Relaxed structures: Hf8CN4

In Hf8CN4, one Hf atom in 32 (3-fold site) was replaced by Zr or W. All runs used one cell of 52 atoms, in which the atoms and the lattice relaxed.

Zr substituting for Hf (3-fold site) in Hf8CN4 (R-3m), 1 in 32, relaxed in r2SCAN:
{"group": "R3m", "cell": {"a": 12.837, "c": 15.781}, "sites": [["C", "3a", 0, 0, 0.9998], ["C", "9b", 0.1667, 0.3334, 0.3333], ["Hf", "3a", 0, 0, 0.246], ["Hf", "9b", 0.0001, 0.5001, 0.7536], ["Hf", "9b", 0.0014, 0.5007, 0.2467], ["Hf", "9b", 0.0823, 0.1647, 0.9142], ["Hf", "9b", 0.0841, 0.1683, 0.4185], ["Hf", "9b", 0.165, 0.0825, 0.0854], ["Hf", "9b", 0.1687, 0.0844, 0.5807], ["Hf", "18c", 0.0017, 0.2506, 0.248], ["Hf", "18c", 0.084, 0.4154, 0.419], ["N", "3a", 0, 0, 0.4995], ["N", "9b", 0.0001, 0.5, 0.5001], ["N", "9b", 0.0834, 0.1667, 0.1665], ["N", "9b", 0.1691, 0.0846, 0.8344], ["N", "18c", 0.0833, 0.4166, 0.1667], ["Zr", "3a", 0, 0, 0.7525]]}

Zr substituting for Hf (3-fold site) in Hf8CN4 (R-3m), 1 in 32, relaxed in PBEsol:
{"group": "R3m", "cell": {"a": 12.768, "c": 15.659}, "sites": [["C", "3a", 0, 0, 0.9999], ["C", "9b", 0.1667, 0.3334, 0.3333], ["Hf", "3a", 0, 0, 0.2466], ["Hf", "9b", 0.0001, 0.5001, 0.7531], ["Hf", "9b", 0.0011, 0.5006, 0.2471], ["Hf", "9b", 0.0822, 0.1644, 0.9138], ["Hf", "9b", 0.0843, 0.1686, 0.4191], ["Hf", "9b", 0.1647, 0.0823, 0.0859], ["Hf", "9b", 0.169, 0.0845, 0.5803], ["Hf", "18c", 0.002, 0.2508, 0.2475], ["Hf", "18c", 0.0842, 0.4153, 0.4194], ["N", "3a", 0, 0, 0.4997], ["N", "9b", 0.0001, 0.5, 0.5], ["N", "9b", 0.0833, 0.1667, 0.1665], ["N", "9b", 0.1687, 0.0843, 0.8342], ["N", "18c", 0.0833, 0.4166, 0.1666], ["Zr", "3a", 0, 0, 0.7525]]}

W substituting for Hf (3-fold site) in Hf8CN4 (R-3m), 1 in 32, relaxed in r2SCAN:
{"group": "R3m", "cell": {"a": 12.795, "c": 15.752}, "sites": [["C", "3a", 0, 0, 0.9997], ["C", "9b", 0.0012, 0.5006, 0.0002], ["Hf", "3a", 0, 0, 0.2459], ["Hf", "9b", 0.0009, 0.5004, 0.2445], ["Hf", "9b", 0.0821, 0.1642, 0.9134], ["Hf", "9b", 0.0838, 0.1676, 0.4191], ["Hf", "9b", 0.1646, 0.0823, 0.5856], ["Hf", "9b", 0.1657, 0.0828, 0.0849], ["Hf", "9b", 0.1672, 0.3344, 0.0882], ["Hf", "18c", 0.0018, 0.2513, 0.2481], ["Hf", "18c", 0.087, 0.4195, 0.4175], ["N", "3a", 0, 0, 0.5013], ["N", "9b", 0.0007, 0.5004, 0.4998], ["N", "9b", 0.0835, 0.167, 0.1664], ["N", "9b", 0.1653, 0.0827, 0.8338], ["N", "18c", 0.0003, 0.2508, 0.4996], ["W", "3a", 0, 0, 0.7542]]}

W substituting for Hf (3-fold site) in Hf8CN4 (R-3m), 1 in 32, relaxed in PBEsol:
{"group": "R3m", "cell": {"a": 12.732, "c": 15.622}, "sites": [["C", "3a", 0, 0, 0.9997], ["C", "9b", 0.0009, 0.5004, 0.0002], ["Hf", "3a", 0, 0, 0.2464], ["Hf", "9b", 0.0821, 0.1642, 0.9132], ["Hf", "9b", 0.0841, 0.1681, 0.4196], ["Hf", "9b", 0.1653, 0.0826, 0.0854], ["Hf", "9b", 0.1654, 0.0827, 0.5847], ["Hf", "9b", 0.1668, 0.3335, 0.5783], ["Hf", "9b", 0.1671, 0.3342, 0.0876], ["Hf", "18c", 0.0021, 0.2515, 0.2476], ["Hf", "18c", 0.0865, 0.4187, 0.4179], ["N", "3a", 0, 0, 0.5009], ["N", "9b", 0.0005, 0.5002, 0.4999], ["N", "9b", 0.0835, 0.167, 0.1665], ["N", "9b", 0.1649, 0.0825, 0.833], ["N", "18c", 0.0003, 0.2506, 0.4998], ["W", "3a", 0, 0, 0.7561]]}
